Crystal record: Pt2Pd2GeV (Pmmm)

Pt2Pd2GeV was derived from Pt2Pd2GeSi (Pmmm; itself made from Pt2Si by substitution) by replacing Si by V.

We optimised the atoms and lattice with plane-wave PBEsol in VASP, keeping the symmetry.

Computing times, on virtual CPUs of a shared server
Method | k-points | One run
PBEsol (VASP) | 9×9×6 | 2.2 min on 2 CPUs
One run is the wall time to compute the 6-atom cell from scratch, at fixed geometry with those k-points, plus any analysis of its bands, orbitals and charges, which differs between methods.

The cell's proportions changed by 32% as it relaxed. The density of states is a broadened average over interpolated bands, and can be 20% or more from the value at the Fermi level itself.

Method | Formation energy (eV/atom) | Volume per atom (Å³) | Density of states at E_F (states/eV per atom)
PBEsol | −0.217 | 15.81 | 0.76

It has no band gap in PBEsol. The machine-learned potential SevenNet-l3i5 has no result, as it relaxes the crystal to another structure.

data_Pt2Pd2GeV
_symmetry_space_group_name_H-M 'Pmmm'
_symmetry_Int_Tables_number 47
_cell_length_a 3.254
_cell_length_b 4.338
_cell_length_c 6.722
_cell_angle_alpha 90
_cell_angle_beta 90
_cell_angle_gamma 90
loop_
_atom_site_label
_atom_site_fract_x
_atom_site_fract_y
_atom_site_fract_z
V1 0 0 0
Ge1 0.5 0.5 0.5
Pd1 0 0.5 0.2098
Pt1 0.5 0 0.2811